Triclinic C7H6N4Se3 from first principles

This crystal was derived from C7H6N4S3 (P-1) by replacing S by Se.

The geometry is from HSE06+D3 (VASP, 520 eV cutoff) under symmetry constraints. Single-point runs followed with G0W0@PBEsol (VASP).

Computing times, on virtual CPUs of a shared AMD EPYC server
Method | k-points | One run
HSE06+D3 (VASP) | 2×2×2 | not given
r2SCAN+D3(BJ) (our DFT code) | 3×3×3 | 90 s on 2 CPUs
r2SCAN+D4 (VASP) | 3×3×3 | not given
HSE12s (our DFT code) | 2×2×2 | 1.8 min on 2 CPUs
G0W0@PBEsol (VASP) | 1×2×2 | not given
One run is the wall time to compute the 40-atom cell from scratch, at fixed geometry with those k-points, plus any analysis of its bands, orbitals and charges, which differs between methods. Semilocal runs correct the energies, forces and stresses of HSE06+D3 (VASP) and HSE12s (our DFT code) for a coarse k-mesh, and a single run's time leaves them out.

The G0W0@PBEsol gap is rough, as its basis and k-mesh aren't fully converged. HSE06+D3 (VASP): In tests on layered crystals, this functional mostly had a layer's own lattice within 1%, but put the layers 2 to 3% too far apart. The HSE06+D3 k-mesh is coarse, which can put its gap about 0.05 eV off.

Triclinic, P-1 (No. 2), with a = 8.149 Å, b = 8.388 Å, c = 8.748 Å, α = 112.2°, β = 93.9°, γ = 99.5°
H 2i (0.062, 0.896, 0.162), 2i (0.966, 0.185, 0.059), 2i (0.226, 0.953, 0.058), 2i (0.380, 0.556, 0.378), 2i (0.406, 0.357, 0.219), 2i (0.207, 0.375, 0.285)
C 2i (0.783, 0.451, 0.093), 2i (0.722, 0.565, 0.029), 2i (0.347, 0.164, 0.782), 2i (0.410, 0.017, 0.792), 2i (0.188, 0.689, 0.046), 2i (0.124, 0.847, 0.052), 2i (0.321, 0.446, 0.263)
N 2i (0.672, 0.719, 0.081), 2i (0.281, 0.516, 0.140), 2i (0.229, 0.666, 0.186), 2i (0.542, 0.105, 0.209)
Se 2i (0.181, 0.536, 0.688), 2i (0.066, 0.238, 0.558), 2i (0.311, 0.131, 0.551)

Property | Method and value
Band gap (eV) | HSE06+D3 gives 2.53, G0W0@PBEsol gives 3.35
Volume per atom (Å³) | HSE06+D3 gives 13.51
Harmonic-mean electron mass (m_e) | HSE06+D3 gives 1.646

In HSE06+D3 the gap is nearly direct; the valence edge is mainly Se p. rVV10 in our DFT code disagrees on the band gap, giving 1.40 eV. LDA in the program VASP disagrees on the band gap, giving 1.53 eV.

At 0 K, rVV10 in our DFT code finds no imaginary vibration at the zone centre. In r2SCAN+D3(BJ) it is unstable against its elements.